Relaxed structures: Ga2Te3

In Ga2Te3, one Ga atom in 12 was replaced by Si or Ti. All runs used one cell of 30 atoms, in which the atoms and the lattice relaxed.

Ga2Te3 (I41md), relaxed in r2SCAN:
{"group": "I4_1md", "cell": {"a": 7.753, "c": 11.905}, "sites": [["Ga", "8b", 0, 0.2684, 0.2502], ["Te", "4a", 0, 0, 0.3789], ["Te", "8b", 0, 0.2532, 0.0294]]}

Si substituting for Ga in Ga2Te3 (I41md), 1 in 12, relaxed in r2SCAN:
30
Lattice="0 7.7897 -0.0435 7.7593 0 0 -3.8796 -3.791 -17.6708" pbc="T T T"
Ga 3.88 2.314 -17.645
Te 0 0.151 -16.359
Te 3.88 -1.842 -15.216
Te 3.88 2.099 -15.015
Ga -2.073 0.131 -14.816
Ga 2.073 0.131 -14.816
Te 0 3.865 -13.386
Te -1.96 -0.016 -12.19
Te 1.96 -0.016 -12.19
Ga 0 -1.816 -11.843
Ga 0 1.79 -11.834
Te 3.88 3.9 -10.42
Te 0 -1.911 -9.213
Te 0 1.945 -9.211
Ga -1.796 3.916 -8.889
Ga 1.796 3.916 -8.889
Te 3.88 0.035 -7.417
Te 1.918 3.937 -6.26
Te 5.841 3.937 -6.26
Ga 3.88 2.135 -5.907
Ga 3.88 5.743 -5.919
Te 0 0.048 -4.375
Te 3.88 2.032 -3.274
Te 3.88 5.862 -3.282
Ga 2.113 0.055 -2.889
Ga 5.647 0.055 -2.889
Te 0 3.931 -1.413
Te 2.061 0.069 -0.249
Te 5.699 0.069 -0.249
Si 0 1.751 -0.101

Si substituting for Ga in Ga2Te3 (I41md), 1 in 12, relaxed in PBEsol:
30
Lattice="0 7.7107 -0.0459 7.6591 0 0 -3.8296 -3.7454 -17.3665" pbc="T T T"
Ga 3.83 2.285 -17.338
Te 0 0.164 -16.162
Te 3.83 -1.834 -14.924
Te 3.83 2.134 -14.723
Ga -2.043 0.152 -14.583
Ga 2.043 0.152 -14.583
Te 0 3.792 -13.22
Te -1.963 -0.033 -11.969
Te 1.963 -0.033 -11.969
Ga 0 -1.821 -11.667
Ga 0 1.753 -11.628
Te 3.83 3.826 -10.303
Te 0 -1.872 -9.047
Te 0 1.889 -9.014
Ga -1.776 3.87 -8.741
Ga 1.776 3.87 -8.741
Te 3.83 0.059 -7.3
Te 1.861 3.917 -6.119
Te 5.798 3.917 -6.119
Ga 3.83 2.143 -5.778
Ga 3.83 5.698 -5.803
Te 0 0.061 -4.36
Te 3.83 2.079 -3.155
Te 3.83 5.764 -3.174
Ga 2.095 0.067 -2.861
Ga 5.564 0.067 -2.861
Te 0 3.88 -1.442
Te 2.027 0.077 -0.217
Te 5.632 0.077 -0.217
Si 0 1.73 -0.093

Ti substituting for Ga in Ga2Te3 (I41md), 1 in 12, spin-polarized, relaxed in PBEsol:
30
Lattice="0 7.6418 -0.0053 7.7692 0 0 -3.8846 -3.8081 -17.3858" pbc="T T T"
Ga 3.885 2.404 -17.169
Te 0 0.355 -16.121
Te 3.885 -1.642 -15.375
Ga -2.075 0.143 -14.606
Ga 2.075 0.143 -14.606
Te 3.885 2.139 -14.569
Te 0 3.525 -13.26
Te -1.983 -0.244 -12.007
Te 1.983 -0.244 -12.007
Ga 0 -2.015 -11.764
Ga 0 1.507 -11.646
Te 3.885 3.592 -10.293
Te 0 5.588 -9.137
Te 0 1.674 -9.026
Ga -1.795 3.639 -8.771
Ga 1.795 3.639 -8.771
Te 3.885 -0.09 -7.37
Te 1.909 3.709 -6.144
Te 5.86 3.709 -6.144
Ga 3.885 1.936 -5.779
Ga 3.885 5.487 -5.842
Te 0 0.984 -3.481
Te 3.885 1.898 -3.158
Te 3.885 5.512 -3.206
Ga 2.214 -0.122 -2.632
Ga 5.555 -0.122 -2.632
Te 0 4.357 -1.578
Ti 0 1.835 -0.675
Te 2.109 0.19 -0.045
Te 5.66 0.19 -0.045
